Relaxed structures: Zr3S4Se2

In a sheet of Zr3S4Se2, every Zr atom was replaced by Ti or Hf. Each began in the structure of Zr3S4Se2, and the atoms and the in-plane lattice relaxed within its symmetry.

A sheet of Zr3S4Se2, relaxed in PBE (VASP):
9
Lattice="-0.7049 3.6553 0 -9.1329 -3.6568 0 0 0 16.2659" pbc="T T F"
Se -7.382 -1.424 6.484
S -1.074 -0.207 6.721
S -4.539 1.02 6.713
Zr -3.174 -0.612 8.128
Zr -6.663 0.611 8.138
Zr -0.352 1.828 8.133
S -8.763 0.206 9.545
S -5.299 -1.022 9.553
Se -2.455 1.422 9.782

A sheet of Ti3S4Se2, relaxed in PBEsol (GPAW):
9
Lattice="-0.6405 3.3215 0 -8.3316 -3.3292 0 0 0 16.1339" pbc="T T F"
Se -6.733 -1.298 6.453
S -0.978 -0.189 6.673
S -4.148 0.923 6.663
Ti -2.901 -0.559 8.047
Ti -6.071 0.552 8.087
Ti -0.32 1.661 8.067
S -4.824 -0.93 9.471
S -7.994 0.181 9.461
Se -2.239 1.291 9.681

A sheet of Hf3S4Se2, relaxed in PBEsol (GPAW) (doubtful):
9
Lattice="-0.6889 3.5724 0 -8.9215 -3.5731 0 0 0 16.2669" pbc="T T F"
Se -7.214 -1.391 6.492
S -1.051 -0.203 6.723
S -4.43 0.998 6.716
Hf -3.101 -0.598 8.141
Hf -6.509 0.597 8.126
Hf -0.344 1.786 8.133
S -8.559 0.202 9.544
S -5.181 -0.999 9.551
Se -2.397 1.39 9.775

A sheet of Ti3S4Se2, held on the lattice of Zr3S4Se2, relaxed in PBEsol (GPAW):
9
Lattice="-0.6943 3.6003 0 -8.989 -3.6005 0 0 0 16.2659" pbc="T T F"
Se -7.267 -1.401 6.665
S -1.034 -0.199 6.841
S -4.48 1.003 6.865
Ti -3.092 -0.596 8.028
Ti -0.347 1.8 8.133
Ti -6.591 0.596 8.237
S -5.204 -1.003 9.401
S -8.65 0.199 9.424
Se -2.417 1.401 9.601
